Trigonal Hf3TiP4 from first principles

Hf3TiP4 was modelled from Hf3ZrP4 (P3m1) by replacing Zr by Ti, then rearranging the Ti and Hf atoms into a pattern of space group P-3m1.

How was it computed?
r2SCAN: meta-GGA DFT (VASP), gave the structure
HSE06: hybrid DFT (VASP), at the r2SCAN geometry
PBEsol: plane-wave DFT (VASP), relaxed for itself

Computing times, on virtual CPUs of a shared Intel Xeon server
Method | k-points | One run
r2SCAN (VASP) | 11×11×2 | not given
r2SCAN (GPAW) | 11×11×2 | 7.3 min on 8 CPUs
PBEsol (VASP) | 11×11×2 | not given
TM (VASP) | 11×11×2 | not given
LAK (VASP) | 11×11×2 | not given
HSE06 (VASP) | 10×10×2 | not given
One run is the wall time to compute the 16-atom cell from scratch, at fixed geometry with those k-points, plus any analysis of its bands, orbitals and charges, which differs between methods. HSE06 (VASP) takes its exact exchange from every second k-point along each axis.

The formation energy's elemental references include orthorhombic P. HSE06 tends to make a metal's bands too wide and its moments too large, so a GGA is often nearer to measurement. The density of states is a broadened average over interpolated bands, and can be 20% or more from the value at the Fermi level itself. The k-mesh alone can make changes of about 3% in the density of states, so its trend here is hardly resolved.

What does the calculation predict?
Property | r2SCAN | HSE06 | PBEsol
Formation energy (eV/atom) | −1.402 | n/a | −1.343
Volume per atom (Å³) | 17.31 | n/a | 16.89
Density of states within 0.4 eV of E_F (states/eV per atom) | 0.31 | 0.24 | 0.30

It has no band gap in r2SCAN, and the states at the Fermi level are mainly Hf d and Ti d. It has none in HSE06 either.

What is known of its stability?
At 0 K, the machine-learned potential PET-OMAD-S finds no imaginary vibration in a supercell of 64 atoms. In r2SCAN another ordering, of space group P-6m2, lies 3 meV/atom lower.

Where are the atoms?
The crystal is trigonal (P-3m1). Its primitive cell in POSCAR format:
Hf3TiP4
1.0
3.624 0 0
-1.812 3.1384 0
0 0 24.3492
P Ti Hf
8 2 6
Direct
0 0 0.3291
0 0 0.8185
0.3333 0.6667 0.0738
0.3333 0.6667 0.5631
0.6667 0.3333 0.2016
0.6667 0.3333 0.6906
0.6667 0.3333 0.4461
0.6667 0.3333 0.9461
0.3333 0.6667 0.3925
0 0 0.4997
0.3333 0.6667 0.8866
0 0 0.0056
0 0 0.1418
0 0 0.6306
0.3333 0.6667 0.2616
0.3333 0.6667 0.7504